Relaxed structures: CoSn2

A uniaxial stress strained CoSn2 along [100]. Positive strain is tensile. The atoms and the rest of the lattice relaxed, so that the only stress is the imposed one.

CoSn2 (I4/mcm), +1% uniaxial strain along [100], relaxed in r2SCAN (VASP):
{"group": "Ibam", "cell": {"a": 6.303, "b": 6.378, "c": 5.419}, "sites": [["Co", "4a", 0, 0, 0.25], ["Sn", "8j", 0.1671, 0.3333, 0]]}

CoSn2 (I4/mcm), +1% uniaxial strain along [100], relaxed in PBEsol (VASP):
{"group": "Ibam", "cell": {"a": 6.266, "b": 6.341, "c": 5.387}, "sites": [["Co", "4a", 0, 0, 0.25], ["Sn", "8j", 0.1665, 0.3337, 0]]}

CoSn2 (I4/mcm), +2% uniaxial strain along [100], relaxed in r2SCAN (VASP):
{"group": "Ibam", "cell": {"a": 6.293, "b": 6.441, "c": 5.406}, "sites": [["Co", "4a", 0, 0, 0.25], ["Sn", "8j", 0.1673, 0.3336, 0]]}

CoSn2 (I4/mcm), +2% uniaxial strain along [100], relaxed in PBEsol (VASP):
{"group": "Ibam", "cell": {"a": 6.255, "b": 6.403, "c": 5.375}, "sites": [["Co", "4a", 0, 0, 0.25], ["Sn", "8j", 0.1666, 0.334, 0]]}

CoSn2 (I4/mcm), +3% uniaxial strain along [100], relaxed in r2SCAN (VASP):
{"group": "Ibam", "cell": {"a": 6.283, "b": 6.504, "c": 5.395}, "sites": [["Co", "4a", 0, 0, 0.25], ["Sn", "8j", 0.1676, 0.3339, 0]]}

CoSn2 (I4/mcm), +3% uniaxial strain along [100], relaxed in PBEsol (VASP):
{"group": "Ibam", "cell": {"a": 6.244, "b": 6.466, "c": 5.363}, "sites": [["Co", "4a", 0, 0, 0.25], ["Sn", "8j", 0.1667, 0.3343, 0]]}

CoSn2 (I4/mcm), +3% uniaxial strain along [100], other dimensions held, relaxed in r2SCAN (VASP):
{"group": "Ibam", "cell": {"a": 6.314, "b": 6.504, "c": 5.432}, "sites": [["Co", "4a", 0, 0, 0.25], ["Sn", "8j", 0.1678, 0.3337, 0]]}

CoSn2 (I4/mcm), +3% uniaxial strain along [100], other dimensions held, relaxed in PBEsol (VASP):
{"group": "Ibam", "cell": {"a": 6.278, "b": 6.466, "c": 5.401}, "sites": [["Co", "4a", 0, 0, 0.25], ["Sn", "8j", 0.167, 0.334, 0]]}
